Crystal record: GaAl5PSb5 (Pm)

This crystal was derived from GaAl5PAs5 (Pm; itself made from AlAs by substitution) by replacing As by Sb.

We optimised the atoms and lattice with plane-wave PBE in VASP, keeping the symmetry. We then ran the hybrid HSE06@PBE (GPAW) and r2SCAN+D3(BJ) (GPAW) on the result. For comparison we relaxed it with the machine-learned potential PET-OMat-S.

Computing times, on virtual CPUs of a shared server
Method | k-points | One run
PBE (VASP) | 4×7×3 | not given
r2SCAN+D3(BJ) (GPAW) | 4×7×3 | 20 min on 8 CPUs
HSE06@PBE (GPAW) | 2×4×2 | 4.8 min on 4 CPUs
PET-OMat-S | n/a | under 1 s on 1 CPU
One run is the wall time to compute the 12-atom cell from scratch, at fixed geometry with those k-points, plus any analysis of its bands, orbitals and charges, which differs between methods.

The formation energy's elemental references include orthorhombic P.

The crystal is monoclinic (Pm). Its primitive cell in fractional coordinates:
a, b, c = 7.479, 4.318, 10.565 Å; α, β, γ = 90°, 90.03°, 90°
Al 0.0009 0 0.9783
Al 0.5013 0.5 0.0017
Al 0.6691 0 0.3397
Al 0.8542 0.5 0.6799
Al 0.3094 0 0.6737
P 0.9988 0 0.7493
Ga 0.1638 0.5 0.3266
Sb 0.1621 0.5 0.0734
Sb 0.6738 0 0.0845
Sb 0.8386 0.5 0.4262
Sb 0.328 0 0.4176
Sb 0.5 0.5 0.7492

Ga has 4 Sb at 2.65 to 2.67 Å.

At 0 K, PET-OMat-S finds no imaginary vibration in a supercell of 24 atoms.

Property | Method and value
Band gap (eV) | PBE gives 0.44, HSE06@PBE gives 1.04, r2SCAN+D3(BJ) gives 0.80
Formation energy (eV/atom) | PBE gives −0.205, PET-OMat-S gives −0.193
Volume per atom (Å³) | PBE gives 28.43, PET-OMat-S gives 28.42
Bulk modulus (GPa) | PET-OMat-S gives 51
Harmonic-mean electron mass (m_e) | PBE gives 0.106
Harmonic-mean hole mass (m_e) | PBE gives 0.15

In PBE the gap is direct; the valence edge is mainly Sb p.